Relaxed structures: ScGa2AlO6

Films of ScGa2AlO6 with (001) faces were cut to different thicknesses. Each has the bulk's composition, and bare surfaces. Indices refer to the conventional cell of the ordered crystal (C2/c). The in-plane lattice was held at the bulk's, and all atoms relaxed.

ScGa2AlO6 (C2/c), relaxed in HSE06:
{"group": "C2/c", "cell": {"a": 9.403, "b": 8.888, "c": 5.198, "beta": 98.44}, "sites": [["Al", "4e", 0, 0.2739, 0.25], ["Ga", "8f", 0.1859, 0.4071, 0.7963], ["O", "8f", 0.1049, 0.259, 0.5822], ["O", "8f", 0.1139, 0.0982, 0.1316], ["O", "8f", 0.1308, 0.4128, 0.1275], ["Sc", "4e", 0, 0.0969, 0.75]]}

ScGa2AlO6 (C2/c), relaxed in r2SCAN+rVV10:
{"group": "C2/c", "cell": {"a": 9.361, "b": 8.861, "c": 5.196, "beta": 98.32}, "sites": [["Al", "4e", 0, 0.2733, 0.25], ["Ga", "8f", 0.1857, 0.4071, 0.7963], ["O", "8f", 0.1064, 0.2582, 0.5815], ["O", "8f", 0.1139, 0.0988, 0.1316], ["O", "8f", 0.1303, 0.4126, 0.1274], ["Sc", "4e", 0, 0.0968, 0.75]]}

The (001) surface of ScGa2AlO6 (C2/c), 5.2 Å film, relaxed in HSE06:
20
Lattice="6.4696 -0.004 0 -0.36 6.4596 0 0 0 17.3049" pbc="T T F"
O 2.034 1.138 6.23
O 6.142 4.898 6.758
O 3.183 3.767 6.909
Ga 3.448 1.748 7.134
O 4.874 0.439 7.206
Al 4.451 5.053 7.337
Sc 0.646 0.511 7.352
Ga 1.255 4.069 7.404
O 0.599 2.53 8.184
O 1.59 5.65 8.326
O 3.412 1.854 8.979
O 4.403 4.974 9.12
Ga 3.747 3.435 9.901
Sc 4.716 0.533 9.953
Al 0.551 2.451 9.968
O 0.489 0.605 10.099
Ga 1.554 5.756 10.171
O 1.819 3.737 10.396
O 5.329 2.602 10.547
O 2.968 6.366 11.075

The (001) surface of ScGa2AlO6 (C2/c), 5.2 Å film, relaxed in PBEsol:
20
Lattice="6.4605 0 0 -0.3555 6.4507 0 0 0 17.3049" pbc="T T F"
O 2.021 1.142 6.247
O 6.152 4.955 6.769
O 3.206 3.754 6.896
Ga 3.429 1.762 7.161
O 4.863 0.458 7.34
Sc 0.669 0.523 7.432
Ga 1.273 4.081 7.38
Al 4.456 5.045 7.371
O 0.558 2.568 8.151
O 1.703 5.649 8.29
O 3.297 1.848 9.015
O 4.441 4.929 9.154
Sc 4.686 0.524 9.873
Al 0.543 2.452 9.934
Ga 3.727 3.416 9.925
O 0.492 0.588 9.965
Ga 1.57 5.735 10.144
O 1.794 3.743 10.409
O 5.308 2.542 10.536
O 2.979 6.355 11.057

The (001) surface of ScGa2AlO6 (C2/c), 5.2 Å film, relaxed in r2SCAN:
20
Lattice="6.4644 -0.0008 0 -0.3565 6.4545 0 0 0 17.3049" pbc="T T F"
O 2.034 1.142 6.248
O 6.149 4.927 6.764
O 3.201 3.763 6.896
Ga 3.445 1.765 7.149
O 4.862 0.448 7.298
Sc 0.665 0.521 7.412
Ga 1.268 4.077 7.382
Al 4.459 5.045 7.355
O 0.575 2.564 8.17
O 1.661 5.638 8.31
O 3.341 1.863 8.995
O 4.427 4.936 9.135
Sc 4.694 0.525 9.893
Ga 3.734 3.424 9.923
O 0.496 0.598 10.007
Al 0.543 2.456 9.95
Ga 1.557 5.735 10.156
O 1.801 3.738 10.409
O 5.317 2.573 10.541
O 2.968 6.359 11.057

The (001) surface of ScGa2AlO6 (C2/c), 5.2 Å film, relaxed in r2SCAN+rVV10:
20
Lattice="6.4449 0.0007 0 -0.3539 6.4351 0 0 0 17.3049" pbc="T T F"
O 2.026 1.144 6.25
O 6.136 4.921 6.763
O 3.198 3.75 6.894
Ga 3.435 1.765 7.153
O 4.849 0.453 7.319
Sc 0.667 0.522 7.426
Ga 1.27 4.066 7.376
Al 4.45 5.03 7.359
O 0.563 2.565 8.168
O 1.68 5.621 8.306
O 3.308 1.858 8.999
O 4.426 4.914 9.137
Sc 4.676 0.522 9.879
Al 0.539 2.449 9.946
Ga 3.718 3.413 9.929
O 0.493 0.592 9.986
Ga 1.553 5.715 10.151
O 1.791 3.729 10.411
O 5.297 2.559 10.542
O 2.962 6.335 11.055

The (001) surface of ScGa2AlO6 (C2/c), 7.7 Å film, relaxed in HSE06:
30
Lattice="6.4696 -0.004 0 -0.36 6.4596 0 0 0 19.8809" pbc="T T F"
O 1.957 1.247 6.531
O 4.016 3.427 6.802
O 5.89 5.394 6.788
Sc 0.273 0.919 7.26
Ga 0.647 4.302 7.447
Ga 3.322 1.922 7.494
Al 4.127 5.012 7.521
O 4.587 0.503 7.877
O 2.197 5.104 7.997
O 0.298 2.759 8.229
O 4.75 4.704 9.183
O 0.751 0.497 9.286
O 2.797 2.42 9.332
Ga 1.68 5.686 9.719
Sc 5.253 0.097 9.94
Al 0.987 2.43 9.94
Ga 4.201 3.301 10.162
O 0.878 4.236 10.549
O 5.54 2.083 10.595
O 3.051 6.312 10.698
O 1.354 1.76 11.652
O 3.591 3.785 11.883
O 5.335 5.914 12.004
Ga 2.875 2.193 12.434
Ga 0.352 4.733 12.387
Al 3.393 5.707 12.36
Sc 5.987 1.629 12.621
O 4.038 1.028 13.093
O 1.817 5.509 13.079
O 6.223 3.329 13.35

The (001) surface of ScGa2AlO6 (C2/c), 7.7 Å film, relaxed in PBEsol:
30
Lattice="6.4605 0 0 -0.3555 6.4507 0 0 0 19.8809" pbc="T T F"
O 1.959 1.235 6.534
O 4.037 3.414 6.786
O 5.873 5.405 6.768
Sc 0.266 0.929 7.253
Ga 3.319 1.926 7.502
Ga 0.629 4.303 7.452
Al 4.119 5.007 7.518
O 4.577 0.5 7.892
O 2.203 5.094 7.985
O 0.274 2.755 8.233
O 4.768 4.699 9.183
O 0.75 0.507 9.273
O 2.792 2.423 9.335
Ga 1.685 5.682 9.711
Sc 5.248 0.102 9.94
Al 0.983 2.423 9.94
Ga 4.199 3.303 10.17
O 0.884 4.229 10.545
O 5.544 2.085 10.608
O 3.048 6.327 10.698
O 1.354 1.733 11.648
O 3.584 3.787 11.896
O 5.326 5.905 11.988
Ga 2.88 2.172 12.429
Ga 0.359 4.728 12.379
Al 3.391 5.696 12.363
Sc 5.991 1.625 12.628
O 4.048 1.019 13.113
O 1.805 5.527 13.095
O 6.204 3.331 13.347

The (001) surface of ScGa2AlO6 (C2/c), 7.7 Å film, relaxed in r2SCAN:
30
Lattice="6.4644 -0.0008 0 -0.3565 6.4545 0 0 0 19.8809" pbc="T T F"
O 1.963 1.236 6.534
O 4.025 3.416 6.8
O 5.882 5.396 6.782
Sc 0.262 0.931 7.246
Ga 0.648 4.305 7.444
Ga 3.32 1.921 7.505
Al 4.124 5.007 7.52
O 4.576 0.501 7.884
O 2.206 5.097 7.994
O 0.292 2.765 8.231
O 4.756 4.697 9.182
O 0.755 0.505 9.279
O 2.795 2.423 9.336
Ga 1.681 5.685 9.713
Sc 5.25 0.101 9.94
Al 0.986 2.426 9.94
Ga 4.201 3.3 10.168
O 0.882 4.233 10.545
O 5.544 2.089 10.602
O 3.046 6.316 10.698
O 1.362 1.752 11.649
O 3.585 3.792 11.887
O 5.33 5.904 11.997
Ga 2.88 2.192 12.437
Ga 0.353 4.729 12.376
Al 3.389 5.702 12.36
Sc 5.997 1.621 12.635
O 4.038 1.024 13.099
O 1.807 5.515 13.081
O 6.208 3.336 13.347

The (001) surface of ScGa2AlO6 (C2/c), 7.7 Å film, relaxed in r2SCAN+rVV10:
30
Lattice="6.4449 0.0007 0 -0.3539 6.4351 0 0 0 19.8809" pbc="T T F"
O 1.951 1.239 6.535
O 4.025 3.402 6.801
O 5.861 5.388 6.778
Sc 0.247 0.939 7.243
Ga 0.642 4.295 7.446
Ga 3.305 1.918 7.51
Al 4.111 4.993 7.521
O 4.557 0.502 7.892
O 2.203 5.08 7.994
O 0.28 2.761 8.239
O 4.749 4.683 9.18
O 0.752 0.505 9.272
O 2.786 2.418 9.336
Ga 1.679 5.67 9.712
Sc 5.235 0.103 9.94
Al 0.981 2.417 9.94
Ga 4.191 3.293 10.169
O 0.883 4.219 10.545
O 5.53 2.084 10.609
O 3.037 6.304 10.7
O 1.363 1.736 11.642
O 3.573 3.784 11.887
O 5.317 5.883 11.989
Ga 2.875 2.181 12.435
Ga 0.355 4.71 12.37
Al 3.381 5.684 12.36
Sc 5.991 1.603 12.638
O 4.033 1.018 13.103
O 1.797 5.511 13.08
O 6.196 3.321 13.346

The (001) surface of ScGa2AlO6 (C2/c), 10.3 Å film, relaxed in HSE06:
40
Lattice="6.4696 -0.004 0 -0.36 6.4596 0 0 0 22.4568" pbc="T T F"
O 1.948 1.209 6.526
O 3.984 3.421 6.781
O 5.885 5.371 6.821
Sc 0.267 0.901 7.264
Ga 3.308 1.913 7.477
Ga 0.66 4.301 7.478
Al 4.124 4.981 7.538
O 4.57 0.489 7.862
O 2.203 5.109 8.028
O 0.314 2.744 8.226
O 4.696 4.685 9.219
O 0.728 0.48 9.298
O 2.804 2.373 9.318
Ga 1.704 5.725 9.738
Sc 5.152 0.124 9.905
Al 1.005 2.386 9.929
Ga 4.146 3.279 10.23
O 0.915 4.228 10.53
O 5.537 2.084 10.59
O 3.03 6.263 10.831
O 1.418 1.765 11.626
O 3.533 3.8 11.927
O 5.381 5.94 11.867
Ga 0.302 4.749 12.226
Al 3.443 5.642 12.528
Sc 6.126 1.44 12.552
Ga 2.744 2.302 12.719
O 1.644 5.655 13.139
O 4.081 1.088 13.159
O 6.222 3.339 13.238
O 4.135 5.284 14.231
O 2.246 2.918 14.429
O 0.238 1.079 14.595
Al 0.324 3.047 14.919
Ga 3.788 3.727 14.979
Ga 1.141 6.115 14.98
Sc 4.542 0.667 15.193
O 5.033 2.653 15.636
O 0.464 4.607 15.676
O 2.86 0.359 15.93

The (001) surface of ScGa2AlO6 (C2/c), 10.3 Å film, relaxed in PBEsol:
40
Lattice="6.4605 0 0 -0.3555 6.4507 0 0 0 22.4568" pbc="T T F"
O 1.947 1.198 6.525
O 4.003 3.409 6.761
O 5.869 5.381 6.797
Sc 0.26 0.909 7.256
Ga 3.301 1.919 7.48
Ga 0.642 4.301 7.481
Al 4.116 4.977 7.532
O 4.558 0.487 7.865
O 2.207 5.099 8.017
O 0.289 2.739 8.229
O 4.714 4.686 9.217
O 0.721 0.486 9.287
O 2.8 2.37 9.321
Ga 1.704 5.72 9.732
Sc 5.133 0.142 9.894
Al 0.997 2.38 9.932
Ga 4.147 3.283 10.232
O 0.918 4.217 10.527
O 5.543 2.087 10.599
O 3.025 6.275 10.829
O 1.421 1.745 11.628
O 3.529 3.803 11.929
O 5.365 5.933 11.858
Ga 0.3 4.737 12.225
Al 3.45 5.64 12.525
Sc 6.13 1.427 12.563
Ga 2.743 2.3 12.725
O 1.647 5.649 13.136
O 4.082 1.083 13.17
O 6.193 3.334 13.24
O 4.158 5.281 14.228
O 2.24 2.921 14.439
O 0.244 1.082 14.592
Al 0.331 3.043 14.925
Ga 3.805 3.719 14.976
Ga 1.146 6.1 14.976
Sc 4.542 0.66 15.201
O 5.038 2.639 15.659
O 0.444 4.611 15.696
O 2.855 0.371 15.932

The (001) surface of ScGa2AlO6 (C2/c), 10.3 Å film, relaxed in r2SCAN:
40
Lattice="6.4644 -0.0008 0 -0.3565 6.4545 0 0 0 22.4568" pbc="T T F"
O 1.953 1.199 6.527
O 3.991 3.412 6.777
O 5.877 5.373 6.812
Sc 0.255 0.913 7.249
Ga 3.303 1.914 7.484
Ga 0.661 4.304 7.474
Al 4.121 4.977 7.535
O 4.558 0.488 7.862
O 2.21 5.102 8.026
O 0.306 2.75 8.227
O 4.703 4.681 9.217
O 0.727 0.486 9.292
O 2.802 2.373 9.32
Ga 1.702 5.724 9.735
Sc 5.141 0.134 9.899
Al 1.001 2.385 9.93
Ga 4.145 3.282 10.233
O 0.919 4.223 10.529
O 5.54 2.092 10.591
O 3.024 6.266 10.832
O 1.425 1.758 11.625
O 3.529 3.802 11.928
O 5.373 5.931 11.865
Ga 0.304 4.742 12.224
Al 3.448 5.639 12.527
Sc 6.129 1.435 12.558
Ga 2.747 2.301 12.722
O 1.647 5.651 13.136
O 4.078 1.084 13.165
O 6.21 3.342 13.24
O 4.143 5.274 14.229
O 2.238 2.922 14.431
O 0.247 1.081 14.595
Al 0.328 3.047 14.922
Ga 3.788 3.72 14.983
Ga 1.145 6.11 14.972
Sc 4.55 0.657 15.207
O 5.036 2.651 15.644
O 0.458 4.613 15.68
O 2.853 0.37 15.93

The (001) surface of ScGa2AlO6 (C2/c), 10.3 Å film, relaxed in r2SCAN+rVV10:
40
Lattice="6.4449 0.0007 0 -0.3539 6.4351 0 0 0 22.4568" pbc="T T F"
O 1.941 1.196 6.529
O 3.987 3.399 6.78
O 5.855 5.365 6.809
Sc 0.24 0.921 7.247
Ga 3.287 1.91 7.491
Ga 0.654 4.297 7.478
Al 4.107 4.965 7.537
O 4.539 0.49 7.868
O 2.207 5.086 8.031
O 0.295 2.747 8.234
O 4.696 4.669 9.216
O 0.721 0.486 9.288
O 2.792 2.366 9.323
Ga 1.697 5.71 9.737
Sc 5.124 0.139 9.899
Al 0.994 2.378 9.932
Ga 4.132 3.277 10.234
O 0.919 4.209 10.53
O 5.526 2.09 10.596
O 3.014 6.256 10.835
O 1.423 1.745 11.622
O 3.518 3.792 11.927
O 5.356 5.911 11.861
Ga 0.305 4.724 12.223
Al 3.443 5.623 12.525
Sc 6.112 1.428 12.558
Ga 2.74 2.291 12.72
O 1.645 5.635 13.134
O 4.07 1.08 13.169
O 6.186 3.332 13.241
O 4.142 5.254 14.222
O 2.23 2.915 14.426
O 0.252 1.076 14.589
Al 0.33 3.036 14.92
Ga 3.783 3.704 14.978
Ga 1.15 6.091 14.966
Sc 4.551 0.645 15.21
O 5.027 2.637 15.648
O 0.45 4.602 15.677
O 2.85 0.369 15.928
